Relaxed structures: TaMoS2Se2

A uniaxial stress strained a sheet of TaMoS2Se2 along a shortest lattice vector. Positive strain is tensile. The atoms and the rest of the lattice relaxed, so that the only stress is the imposed one.

A sheet of TaMoS2Se2, relaxed in BEEF-vdW (VASP):
6
Lattice="3.3495 0 0 0 5.8104 0 0 0 16.2479" pbc="T T F"
Se 0 1.941 6.5
Se 1.675 4.818 6.521
Ta 1.675 0.976 8.245
Mo 0 3.859 8.21
S 0 1.95 9.741
S 1.675 4.808 9.717

A sheet of TaMoS2Se2, +1% uniaxial strain along a shortest lattice vector, relaxed in r2SCAN (VASP):
6
Lattice="3.3752 0 0 0 5.7834 0 0 0 16.2479" pbc="T T F"
Se 0 1.931 6.521
Se 1.688 4.793 6.55
Ta 1.688 0.983 8.24
Mo 0 3.837 8.209
S 0 1.937 9.72
S 1.688 4.785 9.693

A sheet of TaMoS2Se2, +1% uniaxial strain along a shortest lattice vector, relaxed in PBEsol (Quantum ESPRESSO):
6
Lattice="3.3263 0 0 0 5.6997 0 0 0 16.2479" pbc="T T F"
Se 0 1.907 6.517
Se 1.663 4.721 6.538
Ta 1.663 0.959 8.241
Mo 0 3.789 8.21
S 0 1.917 9.724
S 1.663 4.709 9.704

A sheet of TaMoS2Se2, +1% uniaxial strain along a shortest lattice vector, relaxed in BEEF-vdW (VASP):
6
Lattice="3.3831 0 0 0 5.7963 0 0 0 16.2479" pbc="T T F"
Se 0 1.935 6.504
Se 1.692 4.804 6.526
Ta 1.692 0.978 8.245
Mo 0 3.852 8.211
S 0 1.944 9.735
S 1.692 4.795 9.714

A sheet of TaMoS2Se2, +1% uniaxial strain along a shortest lattice vector, relaxed in HSE06 (VASP):
6
Lattice="3.35 0 0 0 5.7275 0 0 0 16.2479" pbc="T T F"
Se 0 1.916 6.522
Se 1.675 4.742 6.56
Ta 1.675 0.983 8.239
Mo 0 3.795 8.206
S 0 1.922 9.719
S 1.675 4.731 9.687

A sheet of TaMoS2Se2, +2% uniaxial strain along a shortest lattice vector, relaxed in r2SCAN (VASP):
6
Lattice="3.4086 0 0 0 5.7669 0 0 0 16.2479" pbc="T T F"
Se 0 1.925 6.525
Se 1.704 4.778 6.554
Ta 1.704 0.984 8.241
Mo 0 3.829 8.209
S 0 1.93 9.716
S 1.704 4.77 9.69

A sheet of TaMoS2Se2, +2% uniaxial strain along a shortest lattice vector, relaxed in PBEsol (Quantum ESPRESSO):
6
Lattice="3.3593 0 0 0 5.683 0 0 0 16.2479" pbc="T T F"
Se 0 1.901 6.521
Se 1.68 4.705 6.543
Ta 1.68 0.96 8.241
Mo 0 3.781 8.21
S 0 1.909 9.719
S 1.68 4.693 9.7

A sheet of TaMoS2Se2, +2% uniaxial strain along a shortest lattice vector, relaxed in BEEF-vdW (VASP):
6
Lattice="3.4166 0 0 0 5.7795 0 0 0 16.2479" pbc="T T F"
Se 0 1.929 6.507
Se 1.708 4.789 6.53
Ta 1.708 0.979 8.245
Mo 0 3.844 8.211
S 0 1.936 9.73
S 1.708 4.779 9.71

A sheet of TaMoS2Se2, +2% uniaxial strain along a shortest lattice vector, relaxed in HSE06 (VASP):
6
Lattice="3.3832 0 0 0 5.7024 0 0 0 16.2479" pbc="T T F"
Se 0 1.907 6.52
Se 1.692 4.719 6.566
Ta 1.692 0.989 8.237
Mo 0 3.773 8.209
S 0 1.909 9.719
S 1.692 4.714 9.683

A sheet of TaMoS2Se2, +4% uniaxial strain along a shortest lattice vector, relaxed in r2SCAN (VASP):
6
Lattice="3.4755 0 0 0 5.7321 0 0 0 16.2479" pbc="T T F"
Se 0 1.911 6.531
Se 1.738 4.745 6.563
Ta 1.738 0.987 8.241
Mo 0 3.811 8.21
S 0 1.914 9.706
S 1.738 4.738 9.683

A sheet of TaMoS2Se2, +4% uniaxial strain along a shortest lattice vector, relaxed in PBEsol (Quantum ESPRESSO):
6
Lattice="3.4251 0 0 0 5.6492 0 0 0 16.2479" pbc="T T F"
Se 0 1.888 6.529
Se 1.713 4.673 6.551
Ta 1.713 0.962 8.242
Mo 0 3.766 8.211
S 0 1.894 9.709
S 1.713 4.661 9.693

A sheet of TaMoS2Se2, +4% uniaxial strain along a shortest lattice vector, relaxed in BEEF-vdW (VASP):
6
Lattice="3.4836 0 0 0 5.7453 0 0 0 16.2479" pbc="T T F"
Se 0 1.915 6.515
Se 1.742 4.756 6.538
Ta 1.742 0.981 8.246
Mo 0 3.827 8.212
S 0 1.92 9.72
S 1.742 4.747 9.704

A sheet of TaMoS2Se2, +4% uniaxial strain along a shortest lattice vector, relaxed in HSE06 (VASP):
6
Lattice="3.4495 0 0 0 5.6696 0 0 0 16.2479" pbc="T T F"
Se 0 1.893 6.527
Se 1.725 4.688 6.574
Ta 1.725 0.99 8.237
Mo 0 3.756 8.209
S 0 1.895 9.71
S 1.725 4.685 9.677

A sheet of TaMoS2Se2, +4% uniaxial strain along a shortest lattice vector, other dimensions held, relaxed in r2SCAN (VASP):
6
Lattice="3.4755 0 0 0 5.7988 0 0 0 16.2479" pbc="T T F"
Se 0 1.935 6.538
Se 1.738 4.802 6.568
Ta 1.738 0.993 8.242
Mo 0 3.853 8.21
S 0 1.938 9.7
S 1.738 4.795 9.676

A sheet of TaMoS2Se2, +4% uniaxial strain along a shortest lattice vector, other dimensions held, relaxed in PBEsol (Quantum ESPRESSO):
6
Lattice="3.4251 0 0 0 5.7135 0 0 0 16.2479" pbc="T T F"
Se 0 1.911 6.534
Se 1.713 4.728 6.558
Ta 1.713 0.97 8.243
Mo 0 3.804 8.211
S 0 1.917 9.703
S 1.713 4.717 9.684

A sheet of TaMoS2Se2, +4% uniaxial strain along a shortest lattice vector, other dimensions held, relaxed in BEEF-vdW (VASP):
6
Lattice="3.4836 0 0 0 5.8089 0 0 0 16.2479" pbc="T T F"
Se 0 1.938 6.52
Se 1.742 4.811 6.545
Ta 1.742 0.989 8.247
Mo 0 3.865 8.212
S 0 1.942 9.715
S 1.742 4.802 9.695

A sheet of TaMoS2Se2, +4% uniaxial strain along a shortest lattice vector, other dimensions held, relaxed in HSE06 (VASP):
6
Lattice="3.4495 0 0 0 5.7488 0 0 0 16.2479" pbc="T T F"
Se 0 1.923 6.54
Se 1.725 4.754 6.578
Ta 1.725 0.994 8.242
Mo 0 3.816 8.207
S 0 1.926 9.697
S 1.725 4.744 9.67
